Relaxed structures: TaS2

The amount of Pb in TaS2 was varied, by putting it in place of one Ta atom in cells of 54, 27 and 12 atoms. In each cell the atoms and the lattice relaxed.

Pb substituting for Ta in TaS2 (P-3m1), 5.56% Pb, relaxed in r2SCAN+D3(BJ) (our DFT code):
{"group": "R-3m", "cell": {"a": 10.25, "c": 35.277}, "sites": [["Pb", "3a", 0, 0, 0], ["S", "18h", 0.0861, 0.543, 0.7091], ["S", "18h", 0.1065, 0.5533, 0.54], ["S", "18h", 0.1088, 0.2176, 0.3766], ["S", "18h", 0.1095, 0.219, 0.5451], ["S", "18h", 0.1106, 0.5553, 0.3757], ["S", "18h", 0.1111, 0.5555, 0.875], ["Ta", "3b", 0, 0, 0.5], ["Ta", "6c", 0, 0, 0.1642], ["Ta", "6c", 0, 0, 0.333], ["Ta", "18f", 0, 0.3438, 0], ["Ta", "18g", 0, 0.3135, 0.5]]}

Pb substituting for Ta in TaS2 (P-3m1), 5.56% Pb, relaxed in rVV10 (VASP):
{"group": "R-3m", "cell": {"a": 10.418, "c": 35.368}, "sites": [["Pb", "3a", 0, 0, 0], ["S", "18h", 0.0834, 0.5417, 0.71], ["S", "18h", 0.1059, 0.5529, 0.5404], ["S", "18h", 0.1089, 0.2177, 0.3766], ["S", "18h", 0.1093, 0.2187, 0.5458], ["S", "18h", 0.1098, 0.5549, 0.3764], ["S", "18h", 0.111, 0.222, 0.2086], ["Ta", "3b", 0, 0, 0.5], ["Ta", "6c", 0, 0, 0.1634], ["Ta", "6c", 0, 0, 0.3325], ["Ta", "18f", 0, 0.3417, 0], ["Ta", "18g", 0, 0.3121, 0.5]]}

Pb substituting for Ta in TaS2 (P-3m1), 5.56% Pb, relaxed in HSE06+D3(BJ) (our DFT code):
{"group": "R-3m", "cell": {"a": 10.076, "c": 33.906}, "sites": [["Pb", "3a", 0, 0, 0], ["S", "18h", 0.0881, 0.5441, 0.7106], ["S", "18h", 0.1069, 0.5534, 0.542], ["S", "18h", 0.1084, 0.2167, 0.3793], ["S", "18h", 0.1096, 0.2191, 0.5471], ["S", "18h", 0.1108, 0.5554, 0.3777], ["S", "18h", 0.111, 0.5555, 0.8773], ["Ta", "3b", 0, 0, 0.5], ["Ta", "6c", 0, 0, 0.1649], ["Ta", "6c", 0, 0, 0.3333], ["Ta", "18f", 0, 0.3465, 0], ["Ta", "18g", 0, 0.3141, 0.5]]}

Pb substituting for Ta in TaS2 (P-3m1), 11.1% Pb, relaxed in r2SCAN+D3(BJ) (our DFT code):
{"group": "R-3m", "cell": {"a": 10.391, "c": 17.48}, "sites": [["Pb", "3a", 0, 0, 0], ["S", "18h", 0.0841, 0.5421, 0.7511], ["S", "18h", 0.1087, 0.2174, 0.4194], ["S", "18h", 0.111, 0.2221, 0.7513], ["Ta", "6c", 0, 0, 0.332], ["Ta", "18f", 0, 0.3433, 0]]}

Pb substituting for Ta in TaS2 (P-3m1), 11.1% Pb, relaxed in rVV10 (VASP):
{"group": "R-3m", "cell": {"a": 10.567, "c": 17.502}, "sites": [["Pb", "3a", 0, 0, 0], ["S", "18h", 0.0818, 0.5409, 0.7528], ["S", "18h", 0.1086, 0.2172, 0.4196], ["S", "18h", 0.1106, 0.5553, 0.4194], ["Ta", "6c", 0, 0, 0.3309], ["Ta", "18f", 0, 0.3419, 0]]}

Pb substituting for Ta in TaS2 (P-3m1), 11.1% Pb, relaxed in HSE06+D3(BJ) (our DFT code):
{"group": "R-3m", "cell": {"a": 10.202, "c": 16.806}, "sites": [["Pb", "3a", 0, 0, 0], ["S", "18h", 0.0859, 0.543, 0.754], ["S", "18h", 0.1083, 0.2165, 0.4251], ["S", "18h", 0.1109, 0.2217, 0.7553], ["Ta", "6c", 0, 0, 0.3329], ["Ta", "18f", 0, 0.3468, 0]]}

Pb substituting for Ta in TaS2 (P-3m1), 25% Pb, relaxed in r2SCAN+D3(BJ) (our DFT code):
{"group": "P-3m1", "cell": {"a": 7.246, "c": 5.75}, "sites": [["Pb", "1a", 0, 0, 0], ["S", "2d", "1/3", "2/3", 0.2463], ["S", "6i", 0.1833, 0.3667, 0.7513], ["Ta", "3e", 0, 0.5, 0]]}

Pb substituting for Ta in TaS2 (P-3m1), 25% Pb, relaxed in rVV10 (VASP):
{"group": "P-3m1", "cell": {"a": 7.364, "c": 5.73}, "sites": [["Pb", "1a", 0, 0, 0], ["S", "2d", "1/3", "2/3", 0.2501], ["S", "6i", 0.1842, 0.3684, 0.7462], ["Ta", "3e", 0, 0.5, 0]]}

Pb substituting for Ta in TaS2 (P-3m1), 25% Pb, relaxed in LDA (Quantum ESPRESSO):
{"group": "P-3m1", "cell": {"a": 7.12, "c": 5.513}, "sites": [["Pb", "1a", 0, 0, 0], ["S", "2d", "1/3", "2/3", 0.2581], ["S", "6i", 0.1835, 0.3671, 0.7383], ["Ta", "3e", 0, 0.5, 0]]}

Pb substituting for Ta in TaS2 (P-3m1), 25% Pb, relaxed in HSE06+D3(BJ) (our DFT code):
{"group": "P-3m1", "cell": {"a": 7.152, "c": 5.528}, "sites": [["Pb", "1a", 0, 0, 0], ["S", "2d", "1/3", "2/3", 0.2566], ["S", "6i", 0.183, 0.366, 0.7401], ["Ta", "3e", 0, 0.5, 0]]}
